Relaxed structures: HfZr3C3N

Biaxial strain was applied to HfZr3C3N in the (0001) plane. Positive strain is tensile. The atoms and the rest of the lattice relaxed, so that the only stress is the imposed one.

HfZr3C3N (R3m), +0.8% biaxial strain in the (0001) plane, relaxed in r2SCAN (VASP):
{"group": "R3m", "cell": {"a": 3.327, "c": 32.144}, "sites": [["C", "3a", 0, 0, 0.2509], ["C", "3a", 0, 0, 0.5012], ["C", "3a", 0, 0, 0.7484], ["Hf", "3a", 0, 0, 0.8746], ["N", "3a", 0, 0, 0.9996], ["Zr", "3a", 0, 0, 0.1259], ["Zr", "3a", 0, 0, 0.3759], ["Zr", "3a", 0, 0, 0.6236]]}

HfZr3C3N (R3m), +0.8% biaxial strain in the (0001) plane, relaxed in PBEsol (Quantum ESPRESSO):
{"group": "R3m", "cell": {"a": 3.302, "c": 31.862}, "sites": [["C", "3a", 0, 0, 0.2509], ["C", "3a", 0, 0, 0.5009], ["C", "3a", 0, 0, 0.7485], ["Hf", "3a", 0, 0, 0.8747], ["N", "3a", 0, 0, 0.9997], ["Zr", "3a", 0, 0, 0.1257], ["Zr", "3a", 0, 0, 0.3757], ["Zr", "3a", 0, 0, 0.6239]]}

HfZr3C3N (R3m), +1.6% biaxial strain in the (0001) plane, relaxed in r2SCAN (VASP):
{"group": "R3m", "cell": {"a": 3.354, "c": 32.018}, "sites": [["C", "3a", 0, 0, 0.2509], ["C", "3a", 0, 0, 0.5012], ["C", "3a", 0, 0, 0.7483], ["Hf", "3a", 0, 0, 0.8745], ["N", "3a", 0, 0, 0.9996], ["Zr", "3a", 0, 0, 0.1259], ["Zr", "3a", 0, 0, 0.3759], ["Zr", "3a", 0, 0, 0.6236]]}

HfZr3C3N (R3m), +1.6% biaxial strain in the (0001) plane, relaxed in PBEsol (Quantum ESPRESSO):
{"group": "R3m", "cell": {"a": 3.328, "c": 31.724}, "sites": [["C", "3a", 0, 0, 0.251], ["C", "3a", 0, 0, 0.5009], ["C", "3a", 0, 0, 0.7485], ["Hf", "3a", 0, 0, 0.8747], ["N", "3a", 0, 0, 0.9997], ["Zr", "3a", 0, 0, 0.1257], ["Zr", "3a", 0, 0, 0.3757], ["Zr", "3a", 0, 0, 0.6239]]}

HfZr3C3N (R3m), +2.4% biaxial strain in the (0001) plane, relaxed in r2SCAN (VASP):
{"group": "R3m", "cell": {"a": 3.38, "c": 31.894}, "sites": [["C", "3a", 0, 0, 0.2517], ["C", "3a", 0, 0, 0.4988], ["C", "3a", 0, 0, 0.749], ["Hf", "3a", 0, 0, 0.1255], ["N", "3a", 0, 0, 0.0004], ["Zr", "3a", 0, 0, 0.3764], ["Zr", "3a", 0, 0, 0.6241], ["Zr", "3a", 0, 0, 0.8741]]}

HfZr3C3N (R3m), +2.4% biaxial strain in the (0001) plane, relaxed in PBEsol (Quantum ESPRESSO):
{"group": "R3m", "cell": {"a": 3.354, "c": 31.588}, "sites": [["C", "3a", 0, 0, 0.251], ["C", "3a", 0, 0, 0.5009], ["C", "3a", 0, 0, 0.7484], ["Hf", "3a", 0, 0, 0.8747], ["N", "3a", 0, 0, 0.9997], ["Zr", "3a", 0, 0, 0.1257], ["Zr", "3a", 0, 0, 0.3757], ["Zr", "3a", 0, 0, 0.6239]]}

HfZr3C3N (R3m), +2.4% biaxial strain in the (0001) plane, other dimensions held, relaxed in r2SCAN (VASP):
{"group": "R3m", "cell": {"a": 3.38, "c": 32.267}, "sites": [["C", "3a", 0, 0, 0.2517], ["C", "3a", 0, 0, 0.4988], ["C", "3a", 0, 0, 0.749], ["Hf", "3a", 0, 0, 0.1255], ["N", "3a", 0, 0, 0.0004], ["Zr", "3a", 0, 0, 0.3765], ["Zr", "3a", 0, 0, 0.624], ["Zr", "3a", 0, 0, 0.8741]]}

HfZr3C3N (R3m), +2.4% biaxial strain in the (0001) plane, other dimensions held, relaxed in PBEsol (Quantum ESPRESSO):
{"group": "R3m", "cell": {"a": 3.354, "c": 32.004}, "sites": [["C", "3a", 0, 0, 0.251], ["C", "3a", 0, 0, 0.5009], ["C", "3a", 0, 0, 0.7484], ["Hf", "3a", 0, 0, 0.8746], ["N", "3a", 0, 0, 0.9997], ["Zr", "3a", 0, 0, 0.1257], ["Zr", "3a", 0, 0, 0.3758], ["Zr", "3a", 0, 0, 0.6238]]}
